Crystal record: Ge3Se2S (P-1)

This crystal was derived from GeSe (R-3m) by replacing 33.3% of the Se by S in an ordered pattern.

How was it computed?
We optimised the atoms and lattice with plane-wave r2SCAN+rVV10 in our DFT code, keeping the symmetry. We then ran the hybrid HSE06 (VASP) and the hybrid ωB97X (VASP) on the result. For comparison we relaxed it with rVV10 (our DFT code).

Computing times, on virtual CPUs of a shared AMD EPYC server
Method | k-points | One run
r2SCAN+rVV10 (our DFT code) | 5×5×3 | 69 s on 2 CPUs
rVV10 (our DFT code) | 5×5×3 | 84 s on 1 CPU
ωB97X (VASP) | 3×3×2 | not given
HSE06 (VASP) | 3×3×2 | not given
One run is the wall time to compute the 12-atom cell from scratch, at fixed geometry with those k-points, plus any analysis of its bands, orbitals and charges, which differs between methods.

The ωB97X k-mesh misses a band edge, which was reached by a step of 0.51 eV along the r2SCAN+rVV10 bands. The formation energy's elemental references include the S8 molecule. ωB97X is a long-range-corrected hybrid that was fitted to molecules, and leaves out a solid's screening. ωB97X typically makes a semiconductor's gap 4.2 eV too wide.

What does the calculation predict?
Property | Method and value
Band gap (eV) | r2SCAN+rVV10 gives 0.16, HSE06 gives 0.32, rVV10 gives 0.06, ωB97X gives 3.47
Formation energy (eV/atom) | r2SCAN+rVV10 gives −0.268, rVV10 gives −0.294
Volume per atom (Å³) | r2SCAN+rVV10 gives 22.96, rVV10 gives 24.51
Bulk modulus (GPa) | rVV10 gives 31
Shear modulus (GPa) | rVV10 gives 18

What is known of its stability?
The polar vibrations of monochalcogenides of Ge, Sn or Pb are sensitive to the pseudopotential, the basis and, with a narrow gap or none, the k-mesh. Under one functional, two programs can differ on them by tens of cm⁻¹, and even on whether the cell is stable, so a difference between methods needn't come from the functional. At 0 K, r2SCAN+rVV10 finds no imaginary vibration at the zone centre.

Where are the atoms?
The crystal is triclinic (P-1). Its primitive cell in fractional coordinates:
a, b, c = 6.419, 6.419, 8.007 Å; α, β, γ = 105.35°, 82.15°, 120°
Ge 0.9936 0.8746 0.6267
Ge 0.3382 0.5468 0.6264
Ge 0.6655 0.2023 0.6268
Ge 0.6731 0.4587 0.3733
Ge 0.0012 0.131 0.3732
Ge 0.3285 0.7865 0.3736
Se 0.3307 0.2655 0.8019
Se 0.9981 0.5977 0.8014
Se 0.3359 0.0679 0.1981
Se 0.6686 0.7356 0.1986
S 0.6651 0.9257 0.7817
S 0.0016 0.4076 0.2183